Relaxed structures: Mg3Au2In

In Mg3Au2In, one In atom in 4 was replaced by Zn, Sn or Pb. All runs used one cell of 24 atoms, in which the atoms and the lattice relaxed.

Mg3Au2In (Pmc21), relaxed in r2SCAN:
{"group": "Pmc2_1", "cell": {"a": 4.415, "b": 8.537, "c": 6.248}, "sites": [["Au", "2a", 0, 0.3661, 0.8033], ["Au", "2b", 0.5, 0.1192, 0.2743], ["In", "2b", 0.5, 0.4342, 0.0922], ["Mg", "2a", 0, 0.0544, 0.9945], ["Mg", "2a", 0, 0.3066, 0.3761], ["Mg", "2b", 0.5, 0.1932, 0.7003]]}

Mg3Au2In (Pmc21), relaxed in PBEsol:
{"group": "Pmc2_1", "cell": {"a": 4.413, "b": 8.535, "c": 6.172}, "sites": [["Au", "2a", 0, 0.3683, 0.8063], ["Au", "2b", 0.5, 0.1182, 0.2712], ["In", "2b", 0.5, 0.4356, 0.0945], ["Mg", "2a", 0, 0.0546, 0.9922], ["Mg", "2a", 0, 0.3051, 0.3738], ["Mg", "2b", 0.5, 0.1947, 0.7026]]}

Mg3Au2In (Pmc21), relaxed in HSE06:
{"group": "Pmc2_1", "cell": {"a": 4.455, "b": 8.629, "c": 6.165}, "sites": [["Au", "2a", 0, 0.3717, 0.8048], ["Au", "2b", 0.5, 0.1155, 0.2709], ["In", "2b", 0.5, 0.4329, 0.0978], ["Mg", "2a", 0, 0.056, 0.9896], ["Mg", "2a", 0, 0.301, 0.374], ["Mg", "2b", 0.5, 0.1965, 0.7035]]}

Mg3Au2In (Pmc21), relaxed in HISS:
{"group": "Pmc2_1", "cell": {"a": 4.496, "b": 8.704, "c": 5.973}, "sites": [["Au", "2a", 0, 0.3772, 0.8092], ["Au", "2b", 0.5, 0.1115, 0.2645], ["In", "2b", 0.5, 0.4314, 0.1064], ["Mg", "2a", 0, 0.0556, 0.9824], ["Mg", "2a", 0, 0.295, 0.3697], ["Mg", "2b", 0.5, 0.2001, 0.7084]]}

Zn substituting for In in Mg3Au2In (Pmc21), 1 in 4, relaxed in r2SCAN:
24
Lattice="-4.4637 -0.0449 -5.9454 4.4637 -0.0449 -5.9454 0 -8.6105 -0.0589" pbc="T T T"
Mg 0.005 -8.269 -11.884
Mg 0.048 -2.677 -11.08
Au -0.046 -5.51 -10.882
Mg 0.043 -0.475 -8.847
Mg 0.044 -6.025 -8.164
Au -0.007 -3.23 -7.78
Au -2.232 -7.629 -7.584
Au 2.232 -7.647 -7.553
Mg -2.232 -1.718 -7.262
Mg 2.232 -1.777 -7.13
Zn 2.232 -5.052 -6.569
In -2.232 -4.851 -6.588
Mg -0.005 -8.224 -5.938
Mg -0.048 -2.632 -5.135
Au 0.046 -5.465 -4.937
Au -2.232 -1.015 -4.592
Au 2.232 -1.06 -4.502
Mg 2.232 -6.966 -4.293
Mg -2.232 -6.935 -4.281
In 2.232 -3.853 -3.702
In -2.232 -3.844 -3.461
Mg -0.043 -0.43 -2.902
Mg -0.044 -5.98 -2.219
Au 0.007 -3.185 -1.834

Zn substituting for In in Mg3Au2In (Pmc21), 1 in 4, relaxed in PBEsol:
24
Lattice="-4.4813 -0.0624 -5.8175 4.4813 -0.0624 -5.8175 0 -8.6321 -0.0828" pbc="T T T"
Mg 0.016 -8.311 -11.617
Mg 0.047 -2.682 -10.819
Au -0.044 -5.52 -10.707
Mg 0.035 -0.513 -8.617
Mg 0.051 -6.094 -7.999
Au -0.003 -3.304 -7.632
Au -2.241 -7.707 -7.432
Au 2.241 -7.713 -7.366
Mg -2.241 -1.783 -7.115
Mg 2.241 -1.839 -7.004
Zn 2.241 -5.027 -6.484
In -2.241 -4.904 -6.506
Mg -0.016 -8.249 -5.799
Mg -0.047 -2.62 -5.001
Au 0.044 -5.457 -4.89
Au -2.241 -1.014 -4.456
Au 2.241 -1.033 -4.396
Mg 2.241 -6.955 -4.257
Mg -2.241 -6.949 -4.217
In 2.241 -3.862 -3.664
In -2.241 -3.886 -3.438
Mg -0.035 -0.451 -2.799
Mg -0.051 -6.031 -2.182
Au 0.003 -3.241 -1.814

Zn substituting for In in Mg3Au2In (Pmc21), 1 in 4, relaxed in HSE06:
24
Lattice="-4.522 -0.046 -5.8188 4.522 -0.046 -5.8188 0 -8.7235 -0.0583" pbc="T T T"
Mg 0.023 -8.34 -11.574
Mg 0.049 -2.642 -10.832
Au -0.03 -5.514 -10.671
Mg 0.038 -0.517 -8.598
Mg 0.054 -6.175 -7.984
Au -0.002 -3.354 -7.623
Au -2.261 -7.808 -7.427
Au 2.261 -7.804 -7.331
Mg -2.261 -1.807 -7.115
Mg 2.261 -1.855 -7.001
Zn 2.261 -5.06 -6.484
In -2.261 -4.98 -6.522
Mg -0.023 -8.294 -5.755
Mg -0.049 -2.596 -5.013
Au 0.03 -5.468 -4.853
Au -2.261 -0.988 -4.46
Au 2.261 -0.995 -4.398
Mg -2.261 -7.001 -4.179
Mg 2.261 -6.985 -4.243
In 2.261 -3.853 -3.678
In -2.261 -3.887 -3.461
Mg -0.038 -0.471 -2.78
Mg -0.054 -6.129 -2.165
Au 0.002 -3.308 -1.804

Zn substituting for In in Mg3Au2In (Pmc21), 1 in 4, relaxed in HISS:
24
Lattice="-4.5525 -0.0395 -5.7144 4.5525 -0.0395 -5.7144 0 -8.7447 -0.0478" pbc="T T T"
Mg 0.024 -8.331 -11.324
Mg 0.052 -2.605 -10.627
Au -0.027 -5.474 -10.489
Mg 0.034 -0.525 -8.408
Mg 0.064 -6.212 -7.825
Au -0.002 -3.392 -7.501
Au -2.276 -7.843 -7.272
Au 2.276 -7.845 -7.17
Mg -2.276 -1.834 -6.991
Mg 2.276 -1.887 -6.888
Zn 2.276 -5.053 -6.387
In -2.276 -5.003 -6.44
Mg -0.024 -8.291 -5.609
Mg -0.052 -2.565 -4.913
Au 0.027 -5.434 -4.774
Au -2.276 -0.969 -4.349
Au 2.276 -0.96 -4.305
Mg 2.276 -6.957 -4.174
Mg -2.276 -6.995 -4.108
In 2.276 -3.836 -3.646
In -2.276 -3.901 -3.428
Mg -0.034 -0.485 -2.693
Mg -0.064 -6.172 -2.11
Au 0.002 -3.353 -1.786

Sn substituting for In in Mg3Au2In (Pmc21), 1 in 4, relaxed in r2SCAN:
24
Lattice="-4.4389 0.0073 -6.2653 4.4389 0.0073 -6.2653 0 -8.5052 0.0098" pbc="T T T"
Mg -0.013 -8.039 -12.49
Mg -0.005 -2.604 -11.754
Au 0.001 -5.399 -11.281
Mg 0.004 -0.442 -9.366
Mg -0.008 -5.881 -8.612
Au -0.009 -3.073 -8.176
Au -2.219 -7.472 -7.955
Au 2.219 -7.493 -7.997
Mg -2.219 -1.622 -7.514
Mg 2.219 -1.637 -7.512
In -2.219 -4.784 -6.826
Sn 2.219 -4.811 -6.845
Mg 0.013 -8.047 -6.225
Mg 0.005 -2.611 -5.489
Au -0.001 -5.406 -5.016
Au -2.219 -1.011 -4.858
Au 2.219 -1.015 -4.844
Mg -2.219 -6.86 -4.396
Mg 2.219 -6.866 -4.354
In -2.219 -3.69 -3.721
In 2.219 -3.699 -3.691
Mg -0.004 -0.449 -3.101
Mg 0.008 -5.888 -2.346
Au 0.009 -3.08 -1.911

Sn substituting for In in Mg3Au2In (Pmc21), 1 in 4, relaxed in PBEsol:
24
Lattice="-4.4384 0.008 -6.1788 4.4384 0.008 -6.1788 0 -8.5116 0.0105" pbc="T T T"
Mg -0.013 -8.043 -12.304
Mg -0.003 -2.59 -11.575
Au 0.001 -5.384 -11.146
Mg 0.005 -0.442 -9.224
Mg -0.011 -5.899 -8.477
Au -0.007 -3.095 -8.085
Au 2.219 -7.501 -7.864
Au -2.219 -7.487 -7.822
Mg -2.219 -1.636 -7.428
Mg 2.219 -1.646 -7.425
Sn 2.219 -4.797 -6.76
In -2.219 -4.774 -6.746
Mg 0.013 -8.051 -6.125
Mg 0.003 -2.598 -5.396
Au -0.001 -5.392 -4.967
Au -2.219 -1.003 -4.77
Au 2.219 -1.01 -4.754
Mg -2.219 -6.853 -4.349
Mg 2.219 -6.862 -4.308
In -2.219 -3.706 -3.681
In 2.219 -3.714 -3.656
Mg -0.005 -0.45 -3.045
Mg 0.011 -5.907 -2.298
Au 0.007 -3.103 -1.906

Sn substituting for In in Mg3Au2In (Pmc21), 1 in 4, relaxed in HSE06:
24
Lattice="-4.4857 0.0088 -6.1814 4.4857 0.0088 -6.1814 0 -8.5877 0.0116" pbc="T T T"
Mg -0.015 -8.109 -12.297
Mg -0.004 -2.588 -11.577
Au -0.001 -5.42 -11.148
Mg 0.009 -0.45 -9.216
Mg -0.011 -5.973 -8.479
Au -0.007 -3.133 -8.081
Au 2.243 -7.581 -7.867
Au -2.243 -7.567 -7.822
Mg -2.243 -1.659 -7.438
Mg 2.243 -1.669 -7.425
Sn 2.243 -4.85 -6.783
In -2.243 -4.828 -6.761
Mg 0.015 -8.117 -6.116
Mg 0.004 -2.597 -5.396
Au 0.001 -5.429 -4.966
Au -2.243 -0.993 -4.773
Au 2.243 -1.008 -4.745
Mg -2.243 -6.902 -4.36
Mg 2.243 -6.914 -4.314
In -2.243 -3.72 -3.697
In 2.243 -3.742 -3.671
Mg -0.009 -0.459 -3.035
Mg 0.011 -5.982 -2.297
Au 0.007 -3.141 -1.899

Sn substituting for In in Mg3Au2In (Pmc21), 1 in 4, relaxed in HISS:
24
Lattice="-4.498 0.0095 -6.1088 4.498 0.0095 -6.1088 0 -8.6068 0.0123" pbc="T T T"
Mg -0.017 -8.13 -12.136
Mg -0.004 -2.575 -11.43
Au -0.003 -5.407 -11.026
Mg 0.011 -0.446 -9.093
Mg -0.014 -6.002 -8.369
Au -0.006 -3.162 -7.997
Au 2.249 -7.603 -7.762
Au -2.249 -7.592 -7.707
Mg -2.249 -1.676 -7.365
Mg 2.249 -1.684 -7.349
Sn 2.249 -4.866 -6.723
In -2.249 -4.839 -6.697
Mg 0.017 -8.14 -6.027
Mg 0.004 -2.585 -5.321
Au 0.003 -5.417 -4.917
Au -2.249 -0.984 -4.702
Au 2.249 -1.006 -4.667
Mg -2.249 -6.901 -4.328
Mg 2.249 -6.919 -4.272
In -2.249 -3.72 -3.677
In 2.249 -3.753 -3.644
Mg -0.011 -0.455 -2.984
Mg 0.014 -6.012 -2.26
Au 0.006 -3.171 -1.888

Pb substituting for In in Mg3Au2In (Pmc21), 1 in 4, relaxed in r2SCAN:
24
Lattice="-4.4385 0.0474 -6.3296 4.4385 0.0474 -6.3296 0 -8.521 0.0633" pbc="T T T"
Mg 0.007 -2.544 -11.894
Au 0.036 -5.345 -11.284
Mg -0.013 -0.389 -9.481
Mg -0.014 -5.846 -8.638
Au -0.037 -2.998 -8.286
Au 2.219 -7.513 -8.077
Au -2.219 -7.424 -7.976
Mg -2.219 -1.553 -7.563
Mg 2.219 -1.603 -7.607
Pb 2.219 -4.759 -6.858
In -2.219 -4.741 -6.837
Mg 0.03 -8.011 -6.24
Mg 4.409 -8.011 -6.24
Mg -0.007 -2.591 -5.565
Au -0.036 -5.393 -4.955
Au -2.219 -0.994 -4.906
Au 2.219 -0.988 -4.933
Mg -2.219 -6.869 -4.382
Mg 2.219 -6.853 -4.318
In -2.219 -3.663 -3.742
In 2.219 -3.652 -3.715
Mg 0.013 -0.436 -3.151
Mg 0.014 -5.893 -2.308
Au 0.037 -3.045 -1.956

Pb substituting for In in Mg3Au2In (Pmc21), 1 in 4, relaxed in PBEsol:
24
Lattice="-4.4377 0.0451 -6.244 4.4377 0.0451 -6.244 0 -8.5236 0.0594" pbc="T T T"
Mg 0.006 -2.536 -11.718
Au 0.036 -5.332 -11.154
Mg -0.018 -0.393 -9.34
Mg -0.014 -5.864 -8.509
Au -0.036 -3.022 -8.194
Au 2.219 -7.522 -7.96
Au -2.219 -7.437 -7.844
Mg -2.219 -1.569 -7.471
Mg 2.219 -1.616 -7.525
Pb 2.219 -4.751 -6.777
In -2.219 -4.729 -6.766
Mg 0.036 -8.013 -6.149
Mg 4.402 -8.013 -6.149
Mg -0.006 -2.582 -5.474
Au -0.036 -5.377 -4.91
Au -2.219 -0.991 -4.809
Au 2.219 -0.983 -4.849
Mg -2.219 -6.861 -4.351
Mg 2.219 -6.844 -4.272
In -2.219 -3.684 -3.701
In 2.219 -3.668 -3.678
Mg 0.018 -0.438 -3.096
Mg 0.014 -5.909 -2.265
Au 0.036 -3.068 -1.95

Pb substituting for In in Mg3Au2In (Pmc21), 1 in 4, relaxed in HSE06:
24
Lattice="-4.4923 0.0483 -6.2381 4.4923 0.0483 -6.2381 0 -8.6002 0.063" pbc="T T T"
Mg -0.035 -8.035 -12.366
Mg 0.005 -2.534 -11.705
Au 0.035 -5.37 -11.136
Mg -0.009 -0.392 -9.321
Mg -0.014 -5.936 -8.49
Au -0.034 -3.05 -8.188
Au 2.246 -7.597 -7.944
Au -2.246 -7.514 -7.829
Mg -2.246 -1.588 -7.478
Mg 2.246 -1.633 -7.514
In -2.246 -4.776 -6.769
Pb 2.246 -4.792 -6.785
Mg 0.035 -8.084 -6.128
Mg -0.005 -2.582 -5.467
Au -0.035 -5.418 -4.898
Au -2.246 -0.98 -4.81
Au 2.246 -0.983 -4.826
Mg -2.246 -6.91 -4.35
Mg 2.246 -6.899 -4.272
In -2.246 -3.701 -3.717
In 2.246 -3.701 -3.684
Mg 0.009 -0.44 -3.083
Mg 0.014 -5.984 -2.252
Au 0.034 -3.099 -1.95

Pb substituting for In in Mg3Au2In (Pmc21), 1 in 4, relaxed in HISS:
24
Lattice="-4.5044 0.0553 -6.1726 4.5044 0.0553 -6.1726 0 -8.6162 0.0717" pbc="T T T"
Mg -0.038 -8.043 -12.211
Mg 0.003 -2.515 -11.579
Au 0.033 -5.346 -11.011
Mg -0.004 -0.377 -9.211
Mg -0.016 -5.952 -8.375
Au -0.033 -3.064 -8.124
Au 2.252 -7.609 -7.842
Au -2.252 -7.525 -7.712
Mg -2.252 -1.596 -7.416
Mg 2.252 -1.639 -7.443
In -2.252 -4.771 -6.705
Pb 2.252 -4.795 -6.724
Mg 0.038 -8.099 -6.038
Mg -0.003 -2.571 -5.406
Au -0.033 -5.401 -4.838
Au -2.252 -0.965 -4.749
Au 2.252 -0.981 -4.749
Mg -2.252 -6.9 -4.313
Mg 2.252 -6.898 -4.222
In -2.252 -3.695 -3.701
In 2.252 -3.712 -3.658
Mg 0.004 -0.432 -3.038
Mg 0.016 -6.008 -2.203
Au 0.033 -3.119 -1.952
